Relaxed structures: HfRu2Si2

Films of HfRu2Si2 with (100) faces were cut to different thicknesses. Each has the bulk's composition, and bare surfaces. Indices refer to the conventional cell of the ordered crystal (I4/mmm). The in-plane lattice was held at the bulk's, and all atoms relaxed.

The (100) surface of HfRu2Si2 (I4/mmm), 4.0 Å film, relaxed in r2SCAN:
10
Lattice="4.0676 0 0 0 9.2639 0 0 0 15.024" pbc="T T F"
Si 2.034 1.39 6.244
Si 2.034 7.874 6.244
Ru 0 2.564 6.503
Ru 0 6.7 6.503
Hf 2.034 4.632 7.438
Hf 0 0 7.586
Ru 2.034 2.068 8.521
Ru 2.034 7.196 8.521
Si 0 3.242 8.78
Si 0 6.022 8.78

The (100) surface of HfRu2Si2 (I4/mmm), 4.0 Å film, relaxed in PBEsol:
10
Lattice="4.0477 0 0 0 9.2571 0 0 0 15.024" pbc="T T F"
Si 2.024 1.362 6.257
Si 2.024 7.895 6.257
Ru 0 2.56 6.508
Ru 0 6.697 6.508
Hf 2.024 4.629 7.38
Hf 0 0 7.644
Ru 2.024 2.069 8.516
Ru 2.024 7.189 8.516
Si 0 3.266 8.767
Si 0 5.991 8.767

The (100) surface of HfRu2Si2 (I4/mmm), 6.1 Å film, relaxed in r2SCAN:
15
Lattice="4.0676 0 0 0 9.2639 0 0 0 17.048" pbc="T T F"
Si 2.034 1.191 6.409
Si 2.034 8.073 6.409
Ru 0 2.392 6.485
Ru 0 6.872 6.485
Hf 2.034 4.632 6.908
Hf 0 0 8.524
Ru 2.034 2.242 8.524
Si 0 3.424 8.524
Si 0 5.84 8.524
Ru 2.034 7.021 8.524
Hf 2.034 4.632 10.14
Si 2.034 1.191 10.639
Ru 0 2.392 10.563
Ru 0 6.872 10.563
Si 2.034 8.073 10.639

The (100) surface of HfRu2Si2 (I4/mmm), 6.1 Å film, relaxed in PBEsol:
15
Lattice="4.0477 0 0 0 9.2571 0 0 0 17.048" pbc="T T F"
Si 2.024 1.19 6.411
Si 2.024 8.068 6.411
Ru 0 2.397 6.493
Ru 0 6.86 6.493
Hf 2.024 4.629 6.91
Hf 0 0 8.524
Ru 2.024 2.236 8.524
Si 0 3.429 8.524
Si 0 5.828 8.524
Ru 2.024 7.021 8.524
Hf 2.024 4.629 10.138
Si 2.024 1.19 10.637
Ru 0 2.397 10.555
Ru 0 6.86 10.555
Si 2.024 8.068 10.637

The (100) surface of HfRu2Si2 (I4/mmm), 8.1 Å film, relaxed in r2SCAN:
20
Lattice="4.0676 0 0 0 9.2639 0 0 0 19.0721" pbc="T T F"
Si 2.034 1.205 6.416
Si 2.034 8.059 6.416
Ru 0 2.449 6.473
Ru 0 6.815 6.473
Hf 2.034 4.632 6.901
Hf 0 0 8.467
Ru 2.034 2.312 8.509
Si 0 3.456 8.55
Si 0 5.808 8.55
Ru 2.034 6.952 8.509
Si 2.034 1.176 10.522
Si 2.034 8.088 10.522
Ru 0 2.32 10.563
Hf 2.034 4.632 10.605
Ru 0 6.944 10.563
Hf 0 0 12.171
Ru 2.034 2.183 12.599
Ru 2.034 7.081 12.599
Si 0 3.427 12.656
Si 0 5.837 12.656

The (100) surface of HfRu2Si2 (I4/mmm), 8.1 Å film, relaxed in PBEsol:
20
Lattice="4.0477 0 0 0 9.2571 0 0 0 19.0721" pbc="T T F"
Si 2.024 1.205 6.424
Si 2.024 8.052 6.424
Ru 0 2.463 6.489
Ru 0 6.794 6.489
Hf 2.024 4.629 6.902
Hf 0 0 8.46
Ru 2.024 2.312 8.512
Ru 2.024 6.945 8.512
Si 0 3.46 8.563
Si 0 5.797 8.563
Si 2.024 1.168 10.509
Si 2.024 8.089 10.509
Ru 0 2.316 10.56
Hf 2.024 4.629 10.612
Ru 0 6.941 10.56
Hf 0 0 12.17
Ru 2.024 2.166 12.583
Si 0 3.423 12.648
Si 0 5.834 12.648
Ru 2.024 7.091 12.583

The (100) surface of HfRu2Si2 (I4/mmm), 8.1 Å film, relaxed in r2SCAN+SOC:
20
Lattice="4.0675 0 0 0 9.2611 0 0 0 19.0721" pbc="T T F"
Si 2.034 1.205 6.415
Si 2.034 8.056 6.415
Ru 0 2.446 6.473
Ru 0 6.815 6.473
Hf 2.034 4.631 6.906
Hf 0 0 8.466
Ru 2.034 2.31 8.509
Si 0 3.455 8.549
Si 0 5.806 8.549
Ru 2.034 6.951 8.509
Si 2.034 1.176 10.523
Si 2.034 8.085 10.523
Ru 0 2.321 10.563
Hf 2.034 4.631 10.606
Ru 0 6.94 10.563
Hf 0 0 12.166
Ru 2.034 2.185 12.599
Ru 2.034 7.076 12.599
Si 0 3.426 12.657
Si 0 5.835 12.657
